Cubic Co12Ni8B6Sb3 from first principles

The starting structure is that of Ni20B6Sn3 (Fm-3m), with the Ni on one of its sites replaced by Co, and Sn replaced by Sb.

VASP relaxed the atoms and the lattice in PBE, with PBE PAW potentials (B, Co, Ni_pv, Sb), a 520 eV cutoff, Gaussian smearing of 0.1 eV and 4×4×4 k-points along the computed cell's own vectors. The spins are collinear and spin–orbit coupling is left out, so no moment has an orbital part. An atom's moment is the part within a sphere round it, so the atoms' moments needn't add up to the cell's. In a test, such moments on V to Ni lay typically 0.2 to 0.4 μB from measured ordered moments. In a test, a search of spin orders like the one below ended with antiparallel spins for three in four known antiferromagnets, and with parallel ones for seven in eight ferromagnets.

Computing times, on virtual CPUs of a shared server
Method | k-points | Work | Runs | Total CPU time
PBE (VASP) | 4×4×4 | 1 cell of 29 atoms, relaxed | 4 | 4.5 h
A total includes any relaxation, mostly from another method's geometry, and further runs for band edges, spin states, other properties or references, whose cells and meshes can differ.

The PBE formation energy is against the pure elements, each relaxed by the same method, and has no fitted corrections. In a test on known compounds, such values lay typically 0.05 eV per atom from measured enthalpies, and over 0.18 in one case of ten. It doesn't show whether the crystal is stable against other compounds.

The crystal is cubic, Fm-3m (No. 225), with a = 10.662 Å. These and the sites are of the conventional cell, and the computed one has 29 atoms.

Element | Site | Position | Spin moment in PBE (μB)
B | 24e | 0, 0, 0.2751 | −0.03
Co | 48h | 0, 0.1708, 0.1708 | 1.14
Ni | 32f | 0.1154, 0.1154, 0.3846 | 0.04
Sb | 8c | 1/4, 1/4, 1/4 | 0.00
Sb | 4a | 0, 0, 0 | −0.02

Property | Method and value
Net spin moment of the 29-atom cell | PBE gives 13.57 μB
Formation energy | PBE gives −0.164 eV/atom
Volume | PBE gives 10.45 Å³ per atom

In PBE the state given has parallel spins, and no gap or one of under 0.1 eV. Its spins started with sizes of 2.5 μB on Co and 1.5 μB on Ni. The crystal was first relaxed from a start with parallel spins, and two other patterns of signs were then tried at that geometry. The first state is the one given. The nearest other had antiparallel spins that cancel, and lay 76 meV per atom of Co above it. An order that wasn't tried may lie lower. The relaxation kept the symmetry of the atoms and their starting spins. Any distortions of under 0.02 Å were then averaged out.